Relaxed structures: Ti2NbCN2

One point defect at a time was put into Ti2NbCN2: N vacancy (next to 4 Nb and 2 Ti); Ti vacancy (next to 1 C and 5 N). The perfect cell has 54 atoms. Its lattice was held, and the atoms relaxed.

Ti2NbCN2 (I4mm), relaxed in r2SCAN:
{"group": "I4mm", "cell": {"a": 3.057, "c": 13.038}, "sites": [["C", "2a", 0, 0, 0.1691], ["N", "2a", 0, 0, 0.4982], ["N", "2a", 0, 0, 0.8327], ["Nb", "2a", 0, 0, 0.0061], ["Ti", "2a", 0, 0, 0.3256], ["Ti", "2a", 0, 0, 0.6683]]}

Ti2NbCN2 (I4mm), relaxed in r2SCAN+rVV10:
{"group": "I4mm", "cell": {"a": 3.052, "c": 13.01}, "sites": [["C", "2a", 0, 0, 0.1692], ["N", "2a", 0, 0, 0.4981], ["N", "2a", 0, 0, 0.8327], ["Nb", "2a", 0, 0, 0.0059], ["Ti", "2a", 0, 0, 0.3259], ["Ti", "2a", 0, 0, 0.6682]]}

A neutral N vacancy (next to 4 Nb and 2 Ti) in Ti2NbCN2 (I4mm), 54-atom cell, relaxed in r2SCAN:
{"group": "I4mm", "cell": {"a": 9.17, "c": 13.038}, "sites": [["C", "2a", 0, 0, 0.835], ["C", "8c", 0.1666, 0.1666, 0.3356], ["C", "8d", 0, 0.3341, 0.8357], ["N", "2a", 0, 0, 0.4997], ["N", "8c", 0.1672, 0.1672, 0.9985], ["N", "8c", 0.1681, 0.1681, 0.6656], ["N", "8d", 0, 0.3339, 0.4992], ["N", "8d", 0, 0.3357, 0.1648], ["Nb", "2a", 0, 0, 0.6722], ["Nb", "8c", 0.1623, 0.1623, 0.1695], ["Nb", "8d", 0, 0.3302, 0.6727], ["Ti", "2a", 0, 0, 0.3397], ["Ti", "2a", 0, 0, 0.9955], ["Ti", "8c", 0.1675, 0.1675, 0.4935], ["Ti", "8c", 0.1676, 0.1676, 0.8356], ["Ti", "8d", 0, 0.3312, 0.3347], ["Ti", "8d", 0, 0.3323, 0.9928]]}

A neutral N vacancy (next to 4 Nb and 2 Ti) in Ti2NbCN2 (I4mm), 54-atom cell, relaxed in PBEsol:
{"group": "I4mm", "cell": {"a": 9.11, "c": 12.929}, "sites": [["C", "2a", 0, 0, 0.8349], ["C", "8c", 0.1662, 0.1662, 0.3355], ["C", "8d", 0, 0.334, 0.8357], ["N", "2a", 0, 0, 0.4989], ["N", "8c", 0.1664, 0.1664, 0.9982], ["N", "8c", 0.1672, 0.1672, 0.6659], ["N", "8d", 0, 0.3339, 0.1651], ["N", "8d", 0, 0.334, 0.499], ["Nb", "2a", 0, 0, 0.6701], ["Nb", "8c", 0.166, 0.166, 0.1689], ["Nb", "8d", 0, 0.3328, 0.6714], ["Ti", "2a", 0, 0, 0.3409], ["Ti", "2a", 0, 0, 0.9941], ["Ti", "8c", 0.1678, 0.1678, 0.8353], ["Ti", "8c", 0.1681, 0.1681, 0.495], ["Ti", "8d", 0, 0.3316, 0.3349], ["Ti", "8d", 0, 0.332, 0.994]]}

A neutral N vacancy (next to 4 Nb and 2 Ti) in Ti2NbCN2 (I4mm), 54-atom cell, relaxed in r2SCAN+rVV10:
{"group": "I4mm", "cell": {"a": 9.155, "c": 13.01}, "sites": [["C", "2a", 0, 0, 0.835], ["C", "8c", 0.1666, 0.1666, 0.3357], ["C", "8d", 0, 0.3341, 0.8357], ["N", "2a", 0, 0, 0.4998], ["N", "8c", 0.1672, 0.1672, 0.9985], ["N", "8c", 0.1683, 0.1683, 0.6655], ["N", "8d", 0, 0.3339, 0.4992], ["N", "8d", 0, 0.3357, 0.1648], ["Nb", "2a", 0, 0, 0.6718], ["Nb", "8c", 0.162, 0.162, 0.1693], ["Nb", "8d", 0, 0.3301, 0.6724], ["Ti", "2a", 0, 0, 0.3396], ["Ti", "2a", 0, 0, 0.9959], ["Ti", "8c", 0.1675, 0.1675, 0.4938], ["Ti", "8c", 0.1676, 0.1676, 0.8355], ["Ti", "8d", 0, 0.3312, 0.3347], ["Ti", "8d", 0, 0.3322, 0.9931]]}

A neutral Ti vacancy (next to 1 C and 5 N) in Ti2NbCN2 (I4mm), 54-atom cell, relaxed in r2SCAN:
{"group": "I4mm", "cell": {"a": 9.17, "c": 13.038}, "sites": [["C", "2a", 0, 0, 0.1631], ["C", "8c", 0.1674, 0.1674, 0.6672], ["C", "8d", 0, 0.3325, 0.1697], ["N", "2a", 0, 0, 0.4994], ["N", "2a", 0, 0, 0.8318], ["N", "8c", 0.1674, 0.1674, 0.999], ["N", "8c", 0.1754, 0.1754, 0.3335], ["N", "8d", 0, 0.3333, 0.8325], ["N", "8d", 0, 0.3347, 0.4984], ["Nb", "2a", 0, 0, 0.0027], ["Nb", "8c", 0.1628, 0.1628, 0.5016], ["Nb", "8d", 0, 0.3305, 0.006], ["Ti", "2a", 0, 0, 0.6682], ["Ti", "8c", 0.1631, 0.1631, 0.8253], ["Ti", "8c", 0.1645, 0.1645, 0.1726], ["Ti", "8d", 0, 0.3254, 0.3271], ["Ti", "8d", 0, 0.3333, 0.6691]]}

A neutral Ti vacancy (next to 1 C and 5 N) in Ti2NbCN2 (I4mm), 54-atom cell, relaxed in PBEsol:
{"group": "I4mm", "cell": {"a": 9.11, "c": 12.929}, "sites": [["C", "2a", 0, 0, 0.1646], ["C", "8c", 0.1672, 0.1672, 0.6674], ["C", "8d", 0, 0.3327, 0.1696], ["N", "2a", 0, 0, 0.4996], ["N", "2a", 0, 0, 0.8311], ["N", "8c", 0.1673, 0.1673, 0.9993], ["N", "8c", 0.174, 0.174, 0.3332], ["N", "8d", 0, 0.3339, 0.8322], ["N", "8d", 0, 0.3343, 0.4987], ["Nb", "2a", 0, 0, 0.001], ["Nb", "8c", 0.1636, 0.1636, 0.5005], ["Nb", "8d", 0, 0.3314, 0.0046], ["Ti", "2a", 0, 0, 0.6687], ["Ti", "8c", 0.1626, 0.1626, 0.827], ["Ti", "8c", 0.1647, 0.1647, 0.1721], ["Ti", "8d", 0, 0.3258, 0.3283], ["Ti", "8d", 0, 0.3333, 0.6691]]}

A neutral Ti vacancy (next to 1 C and 5 N) in Ti2NbCN2 (I4mm), 54-atom cell, relaxed in r2SCAN+rVV10:
{"group": "I4mm", "cell": {"a": 9.155, "c": 13.01}, "sites": [["C", "2a", 0, 0, 0.1635], ["C", "8c", 0.1674, 0.1674, 0.6672], ["C", "8d", 0, 0.3326, 0.1697], ["N", "2a", 0, 0, 0.4992], ["N", "2a", 0, 0, 0.8318], ["N", "8c", 0.1674, 0.1674, 0.9989], ["N", "8c", 0.1751, 0.1751, 0.3335], ["N", "8d", 0, 0.3335, 0.8325], ["N", "8d", 0, 0.3346, 0.4983], ["Nb", "2a", 0, 0, 0.0024], ["Nb", "8c", 0.1629, 0.1629, 0.5013], ["Nb", "8d", 0, 0.3307, 0.0057], ["Ti", "2a", 0, 0, 0.6683], ["Ti", "8c", 0.163, 0.163, 0.8257], ["Ti", "8c", 0.1645, 0.1645, 0.1725], ["Ti", "8d", 0, 0.3254, 0.3274], ["Ti", "8d", 0, 0.3333, 0.669]]}
